Relaxed structures: Sr2CaAg2Al7

One point defect at a time was put into Sr2CaAg2Al7: Al vacancy (site 1 of 3); Sr vacancy; Sr interstitial. The perfect cell has 36 atoms. Its lattice was held, and the atoms relaxed.

A neutral Al vacancy (site 1 of 3) in Sr2CaAg2Al7 (C2/m), 36-atom cell, relaxed in r2SCAN:
{"group": "C2/m", "cell": {"a": 9.9, "b": 17.132, "c": 9.647, "beta": 109.96}, "sites": [["Ag", "4i", 0.1671, 0.5, 0.0057], ["Ag", "8j", 0.1626, 0.1672, 0.9894], ["Al", "4h", 0, 0.1664, 0.5], ["Al", "4i", 0.074, 0.5, 0.2359], ["Al", "8j", 0.0842, 0.1672, 0.2403], ["Al", "8j", 0.1696, 0.0824, 0.756], ["Al", "8j", 0.1733, 0.2519, 0.7603], ["Al", "8j", 0.1752, 0.4163, 0.774], ["Ca", "2a", 0, 0, 0], ["Ca", "4g", 0, 0.3337, 0], ["Sr", "4i", 0.1474, 0, 0.429], ["Sr", "8j", 0.1414, 0.3349, 0.4313]]}

A neutral Al vacancy (site 1 of 3) in Sr2CaAg2Al7 (C2/m), 36-atom cell, relaxed in PBEsol:
{"group": "C2/m", "cell": {"a": 9.839, "b": 17.029, "c": 9.57, "beta": 109.99}, "sites": [["Ag", "4i", 0.1662, 0.5, 0.0047], ["Ag", "8j", 0.163, 0.1671, 0.9902], ["Al", "4h", 0, 0.1666, 0.5], ["Al", "4i", 0.0751, 0.5, 0.2377], ["Al", "8j", 0.0839, 0.1672, 0.2402], ["Al", "8j", 0.1701, 0.0823, 0.7566], ["Al", "8j", 0.173, 0.2519, 0.7603], ["Al", "8j", 0.1745, 0.4166, 0.7718], ["Ca", "2a", 0, 0, 0], ["Ca", "4g", 0, 0.3336, 0], ["Sr", "4i", 0.1466, 0, 0.429], ["Sr", "8j", 0.1417, 0.3347, 0.4313]]}

A neutral Sr vacancy in Sr2CaAg2Al7 (C2/m), 36-atom cell, relaxed in r2SCAN:
35
Lattice="0 3.2969 -9.0665 0 -9.8997 -0.0033 -8.5662 4.9499 0.0016" pbc="T T T"
Ca 0 -6.587 -8.97
Ag -5.717 -3.303 -9.011
Ag 0 -3.305 -8.964
Ag -2.85 1.647 -9.01
Al -4.244 -4.15 -6.902
Al -1.43 -4.148 -6.882
Al -5.726 -1.652 -6.885
Al 0 -1.591 -6.899
Al -7.136 0.801 -6.881
Al -4.322 0.8 -6.901
Al -1.416 0.842 -6.878
Al -2.84 3.297 -6.883
Al -7.15 5.792 -6.876
Sr -2.854 -1.653 -5.178
Sr -5.712 3.297 -5.176
Al -5.695 -3.316 -4.559
Al 0 -3.27 -4.555
Al -2.871 1.634 -4.558
Sr -2.716 -5.032 -3.95
Sr -5.851 -0.082 -3.949
Sr 0 0.15 -3.932
Al -5.683 -4.971 -2.193
Al -4.26 -2.487 -2.184
Al -1.436 -2.453 -2.189
Al -2.883 -0.022 -2.191
Al -7.13 2.497 -2.187
Al -4.307 2.463 -2.182
Al -1.403 -7.411 -2.13
Al 0 -4.97 -2.112
Al -7.163 -2.461 -2.129
Ca -2.846 -4.956 -0.046
Ag -5.7 -3.334 -0.05
Ag 0 -3.226 -0.041
Ca -5.72 -0.006 -0.044
Ag -2.867 1.616 -0.048

A neutral Sr vacancy in Sr2CaAg2Al7 (C2/m), 36-atom cell, relaxed in PBEsol:
35
Lattice="0 3.2758 -8.9923 0 -9.8387 -0.0041 -8.5146 4.9194 0.002" pbc="T T T"
Ca 0 -6.547 -8.91
Ag -5.684 -3.284 -8.938
Ag 0 -3.288 -8.899
Ag -2.831 1.635 -8.936
Al -4.221 -4.124 -6.845
Al -1.425 -4.12 -6.828
Al -5.687 -1.64 -6.828
Al 0 -1.585 -6.845
Al -7.089 0.799 -6.826
Al -4.294 0.795 -6.843
Al -1.406 0.833 -6.82
Al -2.828 3.279 -6.826
Al -7.108 5.753 -6.818
Sr -2.836 -1.643 -5.131
Sr -5.678 3.276 -5.129
Al -5.661 -3.295 -4.515
Al 0 -3.252 -4.514
Al -2.853 1.624 -4.513
Sr -2.701 -5 -3.919
Sr -5.813 -0.081 -3.917
Sr 0 0.147 -3.901
Al -5.648 -4.943 -2.174
Al -4.231 -2.472 -2.163
Al -1.429 -2.435 -2.171
Al -2.866 -0.024 -2.172
Al -4.283 2.448 -2.161
Al -7.086 2.484 -2.169
Al -1.396 -7.367 -2.119
Al 0 -4.937 -2.099
Al -7.118 -2.448 -2.117
Ca -2.83 -4.926 -0.051
Ag -5.666 -3.313 -0.047
Ag 0 -3.205 -0.04
Ca -5.685 -0.006 -0.049
Ag -2.849 1.606 -0.045

A neutral Sr interstitial in Sr2CaAg2Al7 (C2/m), 36-atom cell, relaxed in r2SCAN:
37
Lattice="0 3.2969 -9.0665 0 -9.8997 -0.0033 -8.5662 4.9499 0.0016" pbc="T T T"
Ag -5.841 -3.179 -8.954
Ca -2.86 -1.629 -9.009
Ag -2.725 1.77 -8.953
Ca -5.706 3.321 -9.008
Ag 0 -3.472 -8.933
Sr 0 -6.588 -7.797
Al 0 -1.626 -6.955
Al -4.268 -4.109 -6.903
Al -4.299 0.841 -6.901
Al -1.521 -4.021 -6.766
Al -5.59 -1.596 -6.763
Al -1.492 0.716 -6.831
Al -7.045 0.929 -6.764
Al -2.976 3.354 -6.762
Al -7.074 5.666 -6.829
Sr -2.859 -1.633 -5.088
Sr -5.707 3.317 -5.086
Sr 0 -6.57 -4.86
Al -5.708 -3.274 -4.476
Al 0 -3.285 -4.473
Al -2.858 1.676 -4.474
Sr 0 0.009 -4.155
Sr -2.859 -4.92 -3.841
Sr -5.707 0.03 -3.839
Al -5.626 -4.953 -2.174
Al -1.503 -2.501 -2.173
Al -2.94 -0.003 -2.172
Al -7.063 2.449 -2.171
Al -1.466 -7.306 -2.13
Al -7.1 -2.356 -2.129
Al 0 -4.927 -2.023
Al -4.273 -2.445 -2.049
Al -4.293 2.505 -2.047
Ca 0 0.036 -1.365
Ag -2.708 -8.325 -0.004
Ag -5.858 -3.375 -0.002
Ag 0 -3.079 -0.035

A neutral Sr interstitial in Sr2CaAg2Al7 (C2/m), 36-atom cell, relaxed in PBEsol:
37
Lattice="0 3.2758 -8.9923 0 -9.8387 -0.0041 -8.5146 4.9194 0.002" pbc="T T T"
Ag 0 -3.472 -8.862
Ag -5.823 -3.151 -8.885
Ca -2.844 -1.619 -8.939
Ag -2.692 1.769 -8.883
Ca -5.67 3.3 -8.937
Sr 0 -6.549 -7.71
Al -4.245 -4.08 -6.861
Al 0 -1.62 -6.912
Al -4.269 0.839 -6.859
Al -1.481 0.705 -6.775
Al -7.034 5.624 -6.773
Al -1.516 -3.995 -6.71
Al -5.553 -1.582 -6.708
Al -6.998 0.924 -6.708
Al -2.962 3.337 -6.706
Sr -2.843 -1.623 -5.045
Sr -5.672 3.296 -5.043
Sr 0 -6.525 -4.805
Al -5.672 -3.254 -4.442
Al 0 -3.264 -4.439
Al -2.843 1.665 -4.44
Sr 0 0.003 -4.126
Sr -2.843 -4.89 -3.814
Sr -5.672 0.03 -3.812
Al -5.589 -4.926 -2.162
Al -1.498 -2.487 -2.161
Al -2.926 -0.007 -2.16
Al -7.016 2.432 -2.159
Al -1.458 -7.256 -2.115
Al -7.057 -2.336 -2.113
Al 0 -4.895 -1.991
Al -4.249 -2.433 -2.021
Al -4.265 2.487 -2.019
Ca 0 0.037 -1.341
Ag -2.677 -8.284 -0.003
Ag -5.838 -3.364 -0.001
Ag 0 -3.04 -0.035
